Relaxed structures: TaWSi4

In TaWSi4, one Si atom in 24 (next to 5 Si, 4 Ta and 1 W) was replaced by Ge, Sb or Bi. All runs used one cell of 36 atoms, in which the atoms and the lattice relaxed.

TaWSi4 (C2/m), relaxed in r2SCAN:
{"group": "C2/m", "cell": {"a": 12.567, "b": 3.241, "c": 8.6, "beta": 107.19}, "sites": [["Si", "4i", 0.041, 0, 0.3767], ["Si", "4i", 0.0424, 0.5, 0.8737], ["Si", "4i", 0.2061, 0, 0.8716], ["Si", "4i", 0.2106, 0.5, 0.3773], ["Ta", "4i", 0.1252, 0, 0.1261], ["W", "4i", 0.1249, 0.5, 0.6237]]}

TaWSi4 (C2/m), relaxed in PBEsol:
{"group": "C2/m", "cell": {"a": 12.549, "b": 3.229, "c": 8.604, "beta": 107.41}, "sites": [["Si", "4i", 0.0411, 0, 0.3764], ["Si", "4i", 0.0425, 0.5, 0.8735], ["Si", "4i", 0.2062, 0, 0.8722], ["Si", "4i", 0.2103, 0.5, 0.3773], ["Ta", "4i", 0.1252, 0, 0.1261], ["W", "4i", 0.1249, 0.5, 0.6237]]}

TaWSi4 (C2/m), relaxed in r2SCAN+SOC:
{"group": "C2/m", "cell": {"a": 12.564, "b": 3.24, "c": 8.597, "beta": 107.17}, "sites": [["Si", "4i", 0.0409, 0, 0.3766], ["Si", "4i", 0.0424, 0.5, 0.8737], ["Si", "4i", 0.2061, 0, 0.8717], ["Si", "4i", 0.2105, 0.5, 0.3773], ["Ta", "4i", 0.1251, 0, 0.1261], ["W", "4i", 0.1249, 0.5, 0.6237]]}

TaWSi4 (C2/m), relaxed in HSE06:
{"group": "C2/m", "cell": {"a": 12.553, "b": 3.238, "c": 8.6, "beta": 107.29}, "sites": [["Si", "4i", 0.0409, 0, 0.3769], ["Si", "4i", 0.0424, 0.5, 0.8739], ["Si", "4i", 0.2058, 0, 0.8711], ["Si", "4i", 0.2109, 0.5, 0.3775], ["Ta", "4i", 0.125, 0, 0.126], ["W", "4i", 0.125, 0.5, 0.6236]]}

Ge substituting for Si (next to 5 Si, 4 Ta and 1 W) in TaWSi4 (C2/m), 1 in 24, relaxed in r2SCAN:
36
Lattice="-6.2936 -4.8673 0.0405 6.2936 -4.8673 -0.0405 -2.496 0 8.2452" pbc="T T T"
Si -0.849 -8.114 1.045
Ta 1.261 -6.501 1.041
Si 3.374 -4.867 1.032
Ta 1.261 -3.234 1.041
Si -0.849 -1.621 1.045
Si -2.916 -6.49 1.077
Ta -5.033 -4.867 1.072
Si -0.862 -4.867 1.063
Si -2.916 -3.245 1.077
W -2.512 -8.114 3.11
Si -4.585 -6.485 3.139
Si -0.422 -6.493 3.104
Si -6.72 -4.867 3.143
W -2.512 -4.867 3.115
Si 1.709 -4.867 3.093
Si -4.585 -3.249 3.139
Si -0.422 -3.242 3.104
W -2.512 -1.621 3.11
W 0.015 -8.113 5.133
Si -2.078 -6.509 5.121
Si 2.088 -6.488 5.108
W 0.031 -4.867 5.116
Si 4.222 -4.867 5.102
Si -2.078 -3.226 5.121
Si 2.088 -3.247 5.108
W 0.015 -1.621 5.133
Si -4.204 -4.867 5.157
Si -1.649 -8.111 7.202
Ta -3.764 -6.496 7.217
Si 0.436 -6.507 7.171
Si -5.877 -4.867 7.212
Ge -1.641 -4.867 7.194
Ta 2.535 -4.867 7.173
Ta -3.764 -3.238 7.217
Si 0.436 -3.228 7.171
Si -1.649 -1.624 7.202

Ge substituting for Si (next to 5 Si, 4 Ta and 1 W) in TaWSi4 (C2/m), 1 in 24, relaxed in PBEsol:
36
Lattice="-6.2836 -4.8496 0.0544 6.2836 -4.8496 -0.0544 -2.5103 0 8.2445" pbc="T T T"
Si -0.852 -8.085 1.048
Ta 1.257 -6.477 1.038
Si 3.366 -4.85 1.019
Ta 1.257 -3.222 1.038
Si -0.852 -1.615 1.048
Si -2.914 -6.466 1.079
Ta -5.027 -4.85 1.083
Si -0.862 -4.85 1.064
Si -2.914 -3.233 1.079
W -2.515 -8.085 3.113
Si -4.587 -6.462 3.146
Si -0.426 -6.469 3.101
W -2.514 -4.85 3.118
Si 1.697 -4.85 3.086
Si -4.587 -3.237 3.146
Si -0.426 -3.23 3.101
W -2.515 -1.615 3.113
Si -6.714 -4.85 3.154
W 0.004 -8.084 5.13
Si -2.088 -6.484 5.125
Si 2.076 -6.464 5.1
W 0.018 -4.85 5.113
Si 4.202 -4.85 5.091
Si -2.088 -3.215 5.125
Si 2.076 -3.235 5.1
W 0.004 -1.615 5.13
Si -4.206 -4.85 5.162
Si -1.661 -8.081 7.199
Ta -3.775 -6.473 7.22
Si 0.419 -6.482 7.169
Si -5.883 -4.85 7.224
Ge -1.654 -4.85 7.192
Ta 2.515 -4.85 7.162
Ta -3.775 -3.227 7.22
Si 0.419 -3.217 7.169
Si -1.661 -1.618 7.199

Ge substituting for Si (next to 5 Si, 4 Ta and 1 W) in TaWSi4 (C2/m), 1 in 24, relaxed in r2SCAN+SOC:
36
Lattice="-6.292 -4.8672 0.0393 6.292 -4.8672 -0.0393 -2.4939 0 8.2424" pbc="T T T"
Si -0.849 -8.114 1.044
Ta 1.261 -6.5 1.041
Si 3.373 -4.867 1.032
Ta 1.261 -3.234 1.041
Si -0.849 -1.621 1.044
Si -2.915 -6.49 1.076
Ta -5.031 -4.867 1.071
Si -0.861 -4.867 1.062
Si -2.915 -3.245 1.076
W -2.511 -8.114 3.109
Si -4.584 -6.485 3.136
Si -0.421 -6.493 3.103
Si -6.718 -4.867 3.14
W -2.511 -4.867 3.114
Si 1.709 -4.867 3.091
Si -4.584 -3.249 3.136
Si -0.421 -3.242 3.103
W -2.511 -1.62 3.109
W 0.016 -8.113 5.132
Si -2.077 -6.509 5.12
Si 2.088 -6.487 5.108
W 0.031 -4.867 5.115
Si 4.223 -4.867 5.102
Si -2.077 -3.225 5.12
Si 2.088 -3.247 5.108
W 0.016 -1.621 5.132
Si -4.202 -4.867 5.155
Si -1.647 -8.111 7.2
Ta -3.762 -6.496 7.214
Si 0.438 -6.507 7.17
Si -5.874 -4.867 7.209
Ge -1.639 -4.867 7.192
Ta 2.536 -4.867 7.172
Ta -3.762 -3.238 7.214
Si 0.438 -3.228 7.17
Si -1.647 -1.624 7.2

Ge substituting for Si (next to 5 Si, 4 Ta and 1 W) in TaWSi4 (C2/m), 1 in 24, relaxed in HSE06:
36
Lattice="-6.2864 -4.8634 0.0472 6.2864 -4.8634 -0.0472 -2.502 0 8.2432" pbc="T T T"
Si -0.849 -8.107 1.044
Ta 1.257 -6.495 1.039
Si 3.371 -4.863 1.032
Ta 1.257 -3.231 1.039
Si -0.849 -1.619 1.044
Si -2.911 -6.485 1.084
Ta -5.029 -4.863 1.076
Si -0.86 -4.863 1.059
Si -2.911 -3.242 1.084
W -2.514 -8.107 3.112
Si -4.579 -6.48 3.144
Si -0.426 -6.488 3.105
W -2.513 -4.863 3.116
Si 1.708 -4.863 3.091
Si -4.579 -3.247 3.144
Si -0.426 -3.239 3.105
W -2.514 -1.62 3.112
Si -6.717 -4.863 3.151
W 0.011 -8.107 5.13
Si -2.08 -6.503 5.12
Si 2.076 -6.482 5.101
W 0.026 -4.863 5.113
Si 4.214 -4.863 5.093
Si -2.08 -3.224 5.12
Si 2.076 -3.244 5.101
W 0.011 -1.62 5.13
Si -4.209 -4.863 5.157
Si -1.655 -8.104 7.201
Ta -3.767 -6.491 7.218
Si 0.424 -6.5 7.162
Si -5.88 -4.863 7.209
Ge -1.647 -4.863 7.193
Ta 2.526 -4.863 7.168
Ta -3.767 -3.236 7.218
Si 0.424 -3.227 7.162
Si -1.655 -1.623 7.201

Sb substituting for Si (next to 5 Si, 4 Ta and 1 W) in TaWSi4 (C2/m), 1 in 24, relaxed in r2SCAN:
36
Lattice="-6.3187 -4.8972 0.0334 6.3187 -4.8972 -0.0334 -2.4965 0 8.2691" pbc="T T T"
Si -0.847 -8.17 1.048
Si 3.393 -4.897 1.045
Si -0.847 -1.625 1.048
Ta 1.271 -6.564 1.069
Si -2.928 -6.527 1.086
Ta -5.051 -4.897 1.073
Si -0.887 -4.897 1.101
Si -2.928 -3.267 1.086
Ta 1.271 -3.23 1.069
W -2.519 -8.169 3.113
Si -4.6 -6.518 3.148
Si -0.414 -6.538 3.117
Si -6.745 -4.897 3.148
W -2.518 -4.897 3.132
Si 1.73 -4.897 3.098
Si -4.6 -3.277 3.148
Si -0.414 -3.256 3.117
W -2.519 -1.626 3.113
Si -2.102 -6.599 5.085
Si 2.095 -6.522 5.121
W 0.061 -4.897 5.1
Si 4.244 -4.897 5.123
Si 2.095 -3.272 5.121
Si -2.102 -3.196 5.085
W 0.018 -8.166 5.15
Si -4.235 -4.897 5.169
W 0.018 -1.629 5.15
Si -1.657 -8.177 7.23
Si 0.492 -6.595 7.204
Ta -3.787 -6.549 7.239
Si -5.896 -4.897 7.233
Sb -1.625 -4.897 7.204
Ta 2.548 -4.897 7.199
Ta -3.787 -3.245 7.239
Si 0.492 -3.2 7.204
Si -1.657 -1.617 7.23

Sb substituting for Si (next to 5 Si, 4 Ta and 1 W) in TaWSi4 (C2/m), 1 in 24, relaxed in PBEsol:
36
Lattice="-6.3087 -4.8782 0.0467 6.3087 -4.8782 -0.0467 -2.5099 0 8.2673" pbc="T T T"
Si 3.385 -4.878 1.032
Si -0.849 -8.138 1.05
Si -2.926 -6.501 1.089
Ta 1.267 -6.539 1.066
Ta -5.044 -4.878 1.083
Si -0.886 -4.878 1.101
Si -2.926 -3.255 1.089
Ta 1.267 -3.218 1.066
Si -0.849 -1.618 1.05
W -2.522 -8.137 3.114
Si -0.419 -6.514 3.113
W -2.52 -4.878 3.134
Si 1.716 -4.878 3.091
Si -0.419 -3.243 3.113
W -2.522 -1.619 3.114
Si -4.601 -6.492 3.156
Si -6.739 -4.878 3.157
Si -4.601 -3.265 3.156
W 0.007 -8.134 5.147
Si -2.11 -6.572 5.088
Si 2.083 -6.497 5.113
W 0.048 -4.878 5.096
Si 4.224 -4.878 5.111
Si 2.083 -3.26 5.113
Si -2.11 -3.184 5.088
W 0.007 -1.623 5.147
Si -4.234 -4.878 5.174
Si -1.668 -8.145 7.226
Si 0.475 -6.568 7.2
Ta -3.797 -6.524 7.24
Si -5.901 -4.878 7.243
Sb -1.638 -4.878 7.201
Ta 2.528 -4.878 7.186
Ta -3.797 -3.233 7.24
Si 0.475 -3.189 7.2
Si -1.668 -1.612 7.226

Sb substituting for Si (next to 5 Si, 4 Ta and 1 W) in TaWSi4 (C2/m), 1 in 24, relaxed in r2SCAN+SOC:
36
Lattice="-6.3182 -4.8956 0.0316 6.3182 -4.8956 -0.0316 -2.4939 0 8.2667" pbc="T T T"
Si -0.847 -8.167 1.047
Si 3.393 -4.896 1.045
Si -0.847 -1.624 1.047
Ta 1.271 -6.562 1.07
Si -2.928 -6.525 1.085
Ta -5.05 -4.896 1.071
Si -0.887 -4.896 1.101
Si -2.928 -3.266 1.085
Ta 1.271 -3.229 1.07
W -2.518 -8.166 3.111
Si -4.599 -6.515 3.146
Si -0.413 -6.536 3.115
Si -6.744 -4.896 3.145
W -2.517 -4.896 3.131
Si 1.73 -4.896 3.097
Si -4.599 -3.276 3.146
Si -0.413 -3.255 3.115
W -2.518 -1.625 3.111
W 0.019 -8.163 5.149
Si -2.1 -6.597 5.083
Si 2.097 -6.52 5.121
W 0.063 -4.896 5.099
Si 4.245 -4.896 5.123
Si 2.097 -3.271 5.121
Si -2.1 -3.194 5.083
W 0.019 -1.628 5.149
Si -4.232 -4.896 5.167
Si -1.655 -8.175 7.229
Si 0.495 -6.593 7.203
Ta -3.785 -6.547 7.236
Si -5.893 -4.896 7.23
Sb -1.623 -4.896 7.202
Ta 2.55 -4.896 7.198
Ta -3.785 -3.244 7.236
Si 0.495 -3.198 7.203
Si -1.655 -1.617 7.229

Sb substituting for Si (next to 5 Si, 4 Ta and 1 W) in TaWSi4 (C2/m), 1 in 24, relaxed in HSE06:
36
Lattice="-6.3109 -4.8908 0.04 6.3109 -4.8908 -0.04 -2.502 0 8.2662" pbc="T T T"
Si -0.847 -8.159 1.048
Si 3.39 -4.891 1.044
Si -0.847 -1.623 1.048
Ta 1.267 -6.555 1.065
Si -2.924 -6.519 1.092
Ta -5.046 -4.891 1.076
Si -0.885 -4.891 1.098
Si -2.924 -3.263 1.092
Ta 1.267 -3.227 1.065
W -2.52 -8.157 3.114
Si -0.417 -6.529 3.117
W -2.519 -4.891 3.133
Si 1.728 -4.891 3.096
Si -0.417 -3.252 3.117
W -2.52 -1.624 3.114
Si -4.593 -6.509 3.152
Si -6.741 -4.891 3.155
Si -4.593 -3.272 3.152
W 0.013 -8.155 5.146
Si -2.103 -6.589 5.083
Si 2.083 -6.514 5.114
W 0.056 -4.891 5.098
Si 4.234 -4.891 5.113
Si 2.083 -3.268 5.114
Si -2.103 -3.193 5.083
W 0.013 -1.627 5.146
Si -4.238 -4.891 5.168
Si -1.663 -8.165 7.228
Si 0.481 -6.586 7.195
Ta -3.789 -6.54 7.239
Si -5.898 -4.891 7.231
Sb -1.631 -4.891 7.2
Ta 2.538 -4.891 7.192
Ta -3.789 -3.242 7.239
Si 0.481 -3.196 7.195
Si -1.663 -1.616 7.228

Bi substituting for Si (next to 5 Si, 4 Ta and 1 W) in TaWSi4 (C2/m), 1 in 24, relaxed in r2SCAN:
36
Lattice="-6.3376 -4.9081 0.0354 6.3376 -4.9081 -0.0354 -2.5065 0 8.2913" pbc="T T T"
Si 3.397 -4.908 1.046
Si -0.851 -8.191 1.052
Ta 1.275 -6.598 1.091
Si -2.937 -6.54 1.095
Ta -5.066 -4.908 1.079
Si -0.899 -4.908 1.117
Si -2.937 -3.276 1.095
Ta 1.275 -3.218 1.091
Si -0.851 -1.625 1.052
W -2.527 -8.19 3.117
Si -0.414 -6.557 3.126
W -2.526 -4.908 3.144
Si 1.738 -4.908 3.103
Si -0.414 -3.259 3.126
W -2.527 -1.626 3.117
Si -4.614 -6.527 3.163
Si -6.768 -4.908 3.159
Si -4.614 -3.29 3.163
Si -2.119 -6.637 5.074
Si 2.099 -6.535 5.131
W 0.086 -4.908 5.084
Si 4.256 -4.908 5.134
Si 2.099 -3.281 5.131
Si -2.119 -3.179 5.074
W 0.015 -8.186 5.164
Si -4.252 -4.908 5.19
W 0.015 -1.63 5.164
Si 0.51 -6.631 7.225
Bi -1.622 -4.908 7.212
Ta 2.55 -4.908 7.214
Si 0.51 -3.185 7.225
Si -1.669 -8.195 7.254
Ta -3.814 -6.575 7.261
Si -5.919 -4.908 7.255
Ta -3.814 -3.241 7.261
Si -1.669 -1.621 7.254

Bi substituting for Si (next to 5 Si, 4 Ta and 1 W) in TaWSi4 (C2/m), 1 in 24, relaxed in PBEsol:
36
Lattice="-6.3272 -4.8883 0.0485 6.3272 -4.8883 -0.0485 -2.5195 0 8.289" pbc="T T T"
Si 3.389 -4.888 1.032
Si -0.854 -8.159 1.054
Ta 1.271 -6.572 1.088
Si -2.934 -6.513 1.097
Ta -5.059 -4.888 1.09
Si -0.897 -4.888 1.116
Si -2.934 -3.264 1.097
Ta 1.271 -3.205 1.088
Si -0.854 -1.618 1.054
W -2.53 -8.158 3.118
Si -0.418 -6.531 3.122
W -2.527 -4.888 3.146
Si 1.725 -4.888 3.095
Si -0.418 -3.245 3.122
W -2.53 -1.619 3.118
Si -4.615 -6.5 3.17
Si -6.761 -4.888 3.168
Si -4.615 -3.277 3.17
Si -2.127 -6.609 5.078
Si 2.087 -6.508 5.122
W 0.072 -4.888 5.081
Si 4.236 -4.888 5.122
Si 2.087 -3.268 5.122
Si -2.127 -3.167 5.078
W 0.005 -8.153 5.161
Si -4.25 -4.888 5.195
W 0.005 -1.624 5.161
Si -1.679 -8.162 7.248
Si 0.492 -6.602 7.221
Bi -1.635 -4.888 7.209
Ta 2.53 -4.888 7.201
Si 0.492 -3.175 7.221
Si -1.679 -1.615 7.248
Ta -3.824 -6.548 7.262
Si -5.923 -4.888 7.264
Ta -3.824 -3.228 7.262

Bi substituting for Si (next to 5 Si, 4 Ta and 1 W) in TaWSi4 (C2/m), 1 in 24, relaxed in r2SCAN+SOC:
36
Lattice="-6.3368 -4.9066 0.0338 6.3368 -4.9066 -0.0338 -2.5041 0 8.2887" pbc="T T T"
Si 3.396 -4.907 1.046
Si -0.851 -8.189 1.051
Ta 1.275 -6.596 1.09
Si -2.936 -6.538 1.093
Ta -5.065 -4.907 1.078
Si -0.901 -4.907 1.119
Si -2.936 -3.275 1.093
Ta 1.275 -3.218 1.09
Si -0.851 -1.624 1.051
W -2.526 -8.188 3.115
Si -0.412 -6.555 3.125
W -2.525 -4.907 3.143
Si 1.738 -4.907 3.101
Si -0.412 -3.258 3.125
W -2.526 -1.625 3.115
Si -4.613 -6.525 3.161
Si -6.766 -4.907 3.156
Si -4.613 -3.289 3.161
Si -2.118 -6.636 5.072
Si 2.1 -6.533 5.131
W 0.087 -4.907 5.084
Si 4.257 -4.907 5.134
Si 2.1 -3.28 5.131
Si -2.118 -3.177 5.072
W 0.016 -8.183 5.164
Si -4.249 -4.907 5.189
W 0.016 -1.63 5.164
Si 0.513 -6.63 7.225
Bi -1.62 -4.907 7.211
Ta 2.551 -4.907 7.212
Si 0.513 -3.184 7.225
Si -1.666 -8.193 7.251
Ta -3.811 -6.572 7.258
Si -5.915 -4.907 7.252
Ta -3.811 -3.241 7.258
Si -1.666 -1.62 7.251

Bi substituting for Si (next to 5 Si, 4 Ta and 1 W) in TaWSi4 (C2/m), 1 in 24, relaxed in HSE06:
36
Lattice="-6.3286 -4.9014 0.0422 6.3286 -4.9014 -0.0422 -2.5118 0 8.2873" pbc="T T T"
Si 3.393 -4.901 1.044
Si -0.851 -8.179 1.052
Ta 1.27 -6.588 1.086
Si -2.932 -6.531 1.1
Ta -5.061 -4.901 1.083
Si -0.896 -4.901 1.112
Si -2.932 -3.271 1.1
Ta 1.27 -3.215 1.086
Si -0.851 -1.623 1.052
W -2.528 -8.178 3.118
Si -0.416 -6.547 3.127
W -2.526 -4.901 3.144
Si 1.737 -4.901 3.1
Si -0.416 -3.256 3.127
W -2.528 -1.625 3.118
Si -4.607 -6.518 3.166
Si -6.763 -4.901 3.166
Si -4.607 -3.285 3.166
Si -2.121 -6.626 5.073
Si 2.086 -6.526 5.123
W 0.08 -4.901 5.082
Si 4.245 -4.901 5.124
Si 2.086 -3.276 5.123
Si -2.121 -3.176 5.073
W 0.01 -8.174 5.16
Si -4.255 -4.901 5.189
W 0.01 -1.628 5.16
Si -1.674 -8.183 7.25
Si 0.498 -6.621 7.216
Bi -1.628 -4.901 7.207
Ta 2.54 -4.901 7.207
Si 0.498 -3.182 7.216
Si -1.674 -1.62 7.25
Ta -3.815 -6.565 7.26
Si -5.921 -4.901 7.252
Ta -3.815 -3.238 7.26
